Relaxed structures: WMoS2Te2

In a sheet of WMoS2Te2, a fraction x of the S atoms was replaced by Se. Every composition used one cell of 12 atoms with 4 of these sites, and the atoms and the in-plane lattice relaxed.

A sheet of W2Mo2SeS3Te4, relaxed in r2SCAN (VASP):
12
Lattice="0 -6.7677 0 5.863 3.3838 0 0 0 16.4276" pbc="T T F"
Te 0.975 -5.077 6.517
Te 3.912 -3.384 6.527
Te 0.975 -1.691 6.517
Te 3.909 0 6.581
W 2.908 -5.051 8.427
Mo 0.035 -3.384 8.408
W 2.908 -1.717 8.427
Mo 0.009 0 8.397
S 0.982 -5.078 9.873
S 3.905 -3.384 9.873
S 0.982 -1.689 9.873
Se 3.907 0 10.041

A sheet of W2Mo2SeS3Te4, relaxed in PBE (VASP):
12
Lattice="0 -6.7685 0 5.8628 3.3842 0 0 0 16.4276" pbc="T T F"
Te 0.974 -5.077 6.501
Te 3.913 -3.384 6.509
Te 0.974 -1.691 6.501
Te 3.91 0 6.563
W 2.909 -5.051 8.43
Mo 0.035 -3.384 8.41
W 2.909 -1.717 8.43
Mo 0.008 0 8.401
S 0.979 -5.08 9.884
S 3.908 -3.384 9.887
S 0.979 -1.689 9.884
Se 3.909 0 10.061

A sheet of WMoSeSTe2, relaxed in r2SCAN (VASP):
12
Lattice="-0.0013 -6.8012 0 5.8936 3.4017 0 0 0 16.4508" pbc="T T F"
Te 0.981 -5.102 6.512
Te 3.931 -3.402 6.521
Te 0.98 -1.699 6.562
Te 3.929 0.002 6.575
W 2.923 -5.075 8.418
Mo 0.022 -3.423 8.408
Mo 5.887 -3.378 8.399
W 2.95 -1.726 8.424
S 0.99 -5.103 9.863
S 3.923 -3.404 9.863
Se 0.982 -1.697 10.033
Se 3.925 0.004 10.031

A sheet of WMoSeSTe2, relaxed in PBE (VASP):
12
Lattice="-0.0012 -6.8017 0 5.8934 3.4019 0 0 0 16.4508" pbc="T T F"
Te 0.98 -5.102 6.496
Te 3.932 -3.402 6.502
Te 0.979 -1.699 6.545
Te 3.93 0.002 6.556
W 2.924 -5.075 8.421
Mo 0.021 -3.423 8.41
Mo 5.886 -3.378 8.401
W 2.952 -1.726 8.427
S 0.988 -5.104 9.873
S 3.926 -3.404 9.876
Se 0.979 -1.696 10.05
Se 3.927 0.005 10.05

A sheet of W2Mo2Se3STe4, relaxed in r2SCAN (VASP):
12
Lattice="0 -6.8398 0 5.9243 3.4199 0 0 0 16.474" pbc="T T F"
Te 0.986 -5.13 6.507
Te 3.952 -3.422 6.568
Te 0.984 -1.71 6.557
Te 3.952 0.002 6.568
Mo 0.022 -6.817 8.4
W 2.925 -5.13 8.416
Mo 0.022 -3.443 8.4
W 2.953 -1.71 8.422
S 0.994 -5.13 9.853
Se 3.949 -3.423 10.02
Se 0.986 -1.71 10.022
Se 3.949 0.003 10.02

A sheet of W2Mo2Se3STe4, relaxed in PBE (VASP):
12
Lattice="0 -6.8401 0 5.9238 3.42 0 0 0 16.474" pbc="T T F"
Te 0.984 -5.13 6.49
Te 3.953 -3.422 6.548
Te 0.983 -1.71 6.54
Te 3.953 0.002 6.548
Mo 0.021 -6.817 8.402
W 2.926 -5.13 8.419
Mo 0.021 -3.443 8.402
W 2.954 -1.71 8.423
S 0.991 -5.13 9.863
Se 3.951 -3.424 10.039
Se 0.982 -1.71 10.039
Se 3.951 0.004 10.039

A sheet of WMoSe2Te2, relaxed in r2SCAN (VASP):
12
Lattice="0 -6.8764 0 5.9561 3.4382 0 0 0 16.4971" pbc="T T F"
Te 0.992 -5.157 6.553
Te 3.972 -3.438 6.561
Te 0.992 -1.719 6.553
Te 3.972 0 6.561
W 2.97 -5.157 8.413
Mo 0.007 -3.438 8.4
W 2.97 -1.719 8.413
Mo 0.007 0 8.4
Se 0.995 -5.157 10.011
Se 3.968 -3.438 10.01
Se 0.995 -1.719 10.011
Se 3.968 0 10.01

A sheet of WMoSe2Te2, relaxed in PBE (VASP):
12
Lattice="0 -6.8762 0 5.9554 3.4381 0 0 0 16.4971" pbc="T T F"
Te 0.99 -5.157 6.535
Te 3.973 -3.438 6.542
Te 0.99 -1.719 6.535
Te 3.973 0 6.542
W 2.971 -5.157 8.415
Mo 0.006 -3.438 8.401
W 2.971 -1.719 8.415
Mo 0.006 0 8.401
Se 0.993 -5.157 10.027
Se 3.97 -3.438 10.029
Se 0.993 -1.719 10.027
Se 3.97 0 10.029
